Relaxed structures: Nb3Mo13

Biaxial strain was applied to Nb3Mo13 in the (001) plane. Positive strain is tensile. Indices refer to the conventional cell of the ordered crystal (Amm2). On the cubic axes of the simpler crystal in which Nb and Mo aren't told apart, (001) is of the type {110}. The atoms and the rest of the lattice relaxed, so that the only stress is the imposed one.

Nb3Mo13 (Amm2), relaxed in r2SCAN+D3(BJ):
{"group": "Amm2", "cell": {"a": 8.924, "b": 6.331, "c": 8.954}, "sites": [["Mo", "2a", 0, 0, 0.5024], ["Mo", "2b", 0.5, 0, 0.0018], ["Mo", "2b", 0.5, 0, 0.5023], ["Mo", "4c", 0.2511, 0, 0.2519], ["Mo", "4d", 0, 0.2476, 0.252], ["Mo", "4e", 0.5, 0.2476, 0.2521], ["Mo", "8f", 0.2526, 0.2488, 0.5021], ["Nb", "2a", 0, 0, 0.0018], ["Nb", "4c", 0.2509, 0, 0.7522]]}

Nb3Mo13 (Amm2), relaxed in HSE06:
{"group": "Amm2", "cell": {"a": 8.911, "b": 6.321, "c": 8.969}, "sites": [["Mo", "2a", 0, 0, 0.5026], ["Mo", "2b", 0.5, 0, 0.0016], ["Mo", "2b", 0.5, 0, 0.5025], ["Mo", "4c", 0.2512, 0, 0.2518], ["Mo", "4d", 0, 0.2473, 0.252], ["Mo", "4e", 0.5, 0.2473, 0.252], ["Mo", "8f", 0.2529, 0.2487, 0.5021], ["Nb", "2a", 0, 0, 0.0015], ["Nb", "4c", 0.251, 0, 0.7524]]}

Nb3Mo13 (Amm2), -0.8% biaxial strain in the (001) plane, relaxed in r2SCAN:
{"group": "Amm2", "cell": {"a": 8.892, "b": 6.307, "c": 9.075}, "sites": [["Mo", "2a", 0, 0, 0.5023], ["Mo", "2b", 0.5, 0, 0.002], ["Mo", "2b", 0.5, 0, 0.5022], ["Mo", "4c", 0.251, 0, 0.252], ["Mo", "4d", 0, 0.2474, 0.2521], ["Mo", "4e", 0.5, 0.2475, 0.252], ["Mo", "8f", 0.2527, 0.2488, 0.5021], ["Nb", "2a", 0, 0, 0.0019], ["Nb", "4c", 0.2509, 0, 0.7521]]}

Nb3Mo13 (Amm2), -0.8% biaxial strain in the (001) plane, relaxed in PBEsol:
{"group": "Amm2", "cell": {"a": 8.837, "b": 6.267, "c": 8.997}, "sites": [["Mo", "2a", 0, 0, 0.5021], ["Mo", "2b", 0.5, 0, 0.0022], ["Mo", "2b", 0.5, 0, 0.502], ["Mo", "4c", 0.2509, 0, 0.2521], ["Mo", "4d", 0, 0.2477, 0.2521], ["Mo", "4e", 0.5, 0.2477, 0.252], ["Mo", "8f", 0.2525, 0.2489, 0.5021], ["Nb", "2a", 0, 0, 0.0021], ["Nb", "4c", 0.2509, 0, 0.752]]}

Nb3Mo13 (Amm2), -0.8% biaxial strain in the (001) plane, relaxed in HSE06:
{"group": "Amm2", "cell": {"a": 8.84, "b": 6.27, "c": 9.04}, "sites": [["Mo", "2a", 0, 0, 0.5026], ["Mo", "2b", 0.5, 0, 0.0017], ["Mo", "2b", 0.5, 0, 0.5024], ["Mo", "4c", 0.251, 0, 0.2519], ["Mo", "4d", 0, 0.2473, 0.252], ["Mo", "4e", 0.5, 0.2473, 0.252], ["Mo", "8f", 0.2529, 0.2487, 0.5021], ["Nb", "2a", 0, 0, 0.0016], ["Nb", "4c", 0.2509, 0, 0.7523]]}

Nb3Mo13 (Amm2), -1.6% biaxial strain in the (001) plane, relaxed in r2SCAN:
{"group": "Amm2", "cell": {"a": 8.82, "b": 6.256, "c": 9.144}, "sites": [["Mo", "2a", 0, 0, 0.5023], ["Mo", "2b", 0.5, 0, 0.0021], ["Mo", "2b", 0.5, 0, 0.5021], ["Mo", "4c", 0.2508, 0, 0.252], ["Mo", "4d", 0, 0.2475, 0.252], ["Mo", "4e", 0.5, 0.2475, 0.252], ["Mo", "8f", 0.2526, 0.2488, 0.5021], ["Nb", "2a", 0, 0, 0.002], ["Nb", "4c", 0.2509, 0, 0.7521]]}

Nb3Mo13 (Amm2), -1.6% biaxial strain in the (001) plane, relaxed in PBEsol:
{"group": "Amm2", "cell": {"a": 8.766, "b": 6.217, "c": 9.071}, "sites": [["Mo", "2a", 0, 0, 0.5021], ["Mo", "2b", 0.5, 0, 0.0022], ["Mo", "2b", 0.5, 0, 0.5019], ["Mo", "4c", 0.2508, 0, 0.2521], ["Mo", "4d", 0, 0.2477, 0.2521], ["Mo", "4e", 0.5, 0.2477, 0.252], ["Mo", "8f", 0.2524, 0.2489, 0.5021], ["Nb", "2a", 0, 0, 0.0022], ["Nb", "4c", 0.2508, 0, 0.752]]}

Nb3Mo13 (Amm2), -1.6% biaxial strain in the (001) plane, relaxed in HSE06:
{"group": "Amm2", "cell": {"a": 8.768, "b": 6.22, "c": 9.104}, "sites": [["Mo", "2a", 0, 0, 0.5025], ["Mo", "2b", 0.5, 0, 0.0019], ["Mo", "2b", 0.5, 0, 0.5023], ["Mo", "4c", 0.2509, 0, 0.2519], ["Mo", "4d", 0, 0.2473, 0.252], ["Mo", "4e", 0.5, 0.2474, 0.252], ["Mo", "8f", 0.2528, 0.2487, 0.5021], ["Nb", "2a", 0, 0, 0.0018], ["Nb", "4c", 0.2508, 0, 0.7522]]}

Nb3Mo13 (Amm2), -2.4% biaxial strain in the (001) plane, relaxed in r2SCAN:
{"group": "Amm2", "cell": {"a": 8.749, "b": 6.205, "c": 9.208}, "sites": [["Mo", "2a", 0, 0, 0.5022], ["Mo", "2b", 0.5, 0, 0.0021], ["Mo", "2b", 0.5, 0, 0.502], ["Mo", "4c", 0.2507, 0, 0.2521], ["Mo", "4d", 0, 0.2475, 0.252], ["Mo", "4e", 0.5, 0.2476, 0.252], ["Mo", "8f", 0.2525, 0.2489, 0.5021], ["Nb", "2a", 0, 0, 0.0021], ["Nb", "4c", 0.2508, 0, 0.752]]}

Nb3Mo13 (Amm2), -2.4% biaxial strain in the (001) plane, relaxed in PBEsol:
{"group": "Amm2", "cell": {"a": 8.695, "b": 6.166, "c": 9.14}, "sites": [["Mo", "2a", 0, 0, 0.502], ["Mo", "2b", 0.5, 0, 0.0023], ["Mo", "2b", 0.5, 0, 0.5019], ["Mo", "4c", 0.2507, 0, 0.2521], ["Mo", "4d", 0, 0.2477, 0.252], ["Mo", "4e", 0.5, 0.2477, 0.252], ["Mo", "8f", 0.2523, 0.2489, 0.5021], ["Nb", "2a", 0, 0, 0.0022], ["Nb", "4c", 0.2508, 0, 0.752]]}

Nb3Mo13 (Amm2), -2.4% biaxial strain in the (001) plane, relaxed in r2SCAN+D3(BJ):
{"group": "Amm2", "cell": {"a": 8.71, "b": 6.179, "c": 9.162}, "sites": [["Mo", "2a", 0, 0, 0.5022], ["Mo", "2b", 0.5, 0, 0.0021], ["Mo", "2b", 0.5, 0, 0.5019], ["Mo", "4c", 0.2507, 0, 0.2521], ["Mo", "4d", 0, 0.2476, 0.252], ["Mo", "4e", 0.5, 0.2476, 0.2521], ["Mo", "8f", 0.2525, 0.2489, 0.5021], ["Nb", "2a", 0, 0, 0.0021], ["Nb", "4c", 0.2508, 0, 0.752]]}

Nb3Mo13 (Amm2), -2.4% biaxial strain in the (001) plane, relaxed in HSE06:
{"group": "Amm2", "cell": {"a": 8.697, "b": 6.169, "c": 9.167}, "sites": [["Mo", "2a", 0, 0, 0.5024], ["Mo", "2b", 0.5, 0, 0.0019], ["Mo", "2b", 0.5, 0, 0.5021], ["Mo", "4c", 0.2507, 0, 0.252], ["Mo", "4d", 0, 0.2473, 0.252], ["Mo", "4e", 0.5, 0.2474, 0.2521], ["Mo", "8f", 0.2527, 0.2488, 0.5021], ["Nb", "2a", 0, 0, 0.0019], ["Nb", "4c", 0.2508, 0, 0.7521]]}

Nb3Mo13 (Amm2), -2.4% biaxial strain in the (001) plane, other dimensions held, relaxed in r2SCAN:
{"group": "Amm2", "cell": {"a": 8.749, "b": 6.205, "c": 8.999}, "sites": [["Mo", "2a", 0, 0, 0.5022], ["Mo", "2b", 0.5, 0, 0.0021], ["Mo", "2b", 0.5, 0, 0.502], ["Mo", "4c", 0.2508, 0, 0.2521], ["Mo", "4d", 0, 0.2477, 0.2521], ["Mo", "4e", 0.5, 0.2478, 0.252], ["Mo", "8f", 0.2524, 0.2489, 0.5021], ["Nb", "2a", 0, 0, 0.0021], ["Nb", "4c", 0.2508, 0, 0.7521]]}

Nb3Mo13 (Amm2), -2.4% biaxial strain in the (001) plane, other dimensions held, relaxed in PBEsol:
{"group": "Amm2", "cell": {"a": 8.695, "b": 6.166, "c": 8.919}, "sites": [["Mo", "2a", 0, 0, 0.502], ["Mo", "2b", 0.5, 0, 0.0023], ["Mo", "2b", 0.5, 0, 0.5018], ["Mo", "4c", 0.2508, 0, 0.2521], ["Mo", "4d", 0, 0.2479, 0.252], ["Mo", "4e", 0.5, 0.248, 0.252], ["Mo", "8f", 0.2522, 0.249, 0.5021], ["Nb", "2a", 0, 0, 0.0022], ["Nb", "4c", 0.2508, 0, 0.752]]}

Nb3Mo13 (Amm2), -2.4% biaxial strain in the (001) plane, other dimensions held, relaxed in HSE06:
{"group": "Amm2", "cell": {"a": 8.697, "b": 6.169, "c": 8.969}, "sites": [["Mo", "2a", 0, 0, 0.5024], ["Mo", "2b", 0.5, 0, 0.0019], ["Mo", "2b", 0.5, 0, 0.5022], ["Mo", "4c", 0.2508, 0, 0.252], ["Mo", "4d", 0, 0.2475, 0.252], ["Mo", "4e", 0.5, 0.2476, 0.252], ["Mo", "8f", 0.2526, 0.2488, 0.5021], ["Nb", "2a", 0, 0, 0.0018], ["Nb", "4c", 0.2508, 0, 0.7522]]}
